Relaxed structures: Sb

One point defect at a time was put into pure Sb: Sb vacancy; H interstitial; O interstitial. The perfect cell has 32 atoms. Its lattice was held, and the atoms relaxed.

A neutral O interstitial in Sb (R-3m), 32-atom cell, relaxed in PBEsol (VASP):
33
Lattice="-8.6538 4.9963 3.6849 -8.6538 -4.9963 -3.6849 0 -9.9926 3.6849" pbc="T T T"
Sb -8.673 -7.428 -2.582
Sb -6.523 -3.788 -2.608
Sb -10.813 -3.74 -2.604
Sb -8.696 -4.968 -1.016
Sb -2.138 -6.261 1.027
Sb -8.237 -2.258 0.998
Sb -12.938 -10.034 1.101
Sb -8.715 -9.995 1.078
Sb -4.32 -9.985 1.072
Sb -10.876 -6.336 1.121
Sb -15.14 -6.239 1.099
Sb -6.499 -6.24 1.099
O -9.968 -3.214 1.103
Sb -13.101 -2.5 1.123
Sb -4.305 -2.47 1.078
Sb -10.818 1.242 1.099
Sb -6.455 1.263 1.077
Sb -6.455 -11.216 2.498
Sb -13.014 -7.556 2.639
Sb -8.675 -7.522 2.643
Sb -4.318 -7.486 2.59
Sb -2.167 -3.758 2.593
Sb -15.224 -3.741 2.641
Sb -13.018 -0.001 2.642
Sb -4.306 0.015 2.636
Sb -10.826 -11.286 2.671
Sb -11.048 -3.873 2.684
Sb -6.422 -3.762 2.667
Sb -8.628 0.071 2.663
Sb -8.661 -4.961 4.713
Sb -10.812 -6.238 6.276
Sb -6.505 -6.235 6.278
Sb -8.656 -2.496 6.297
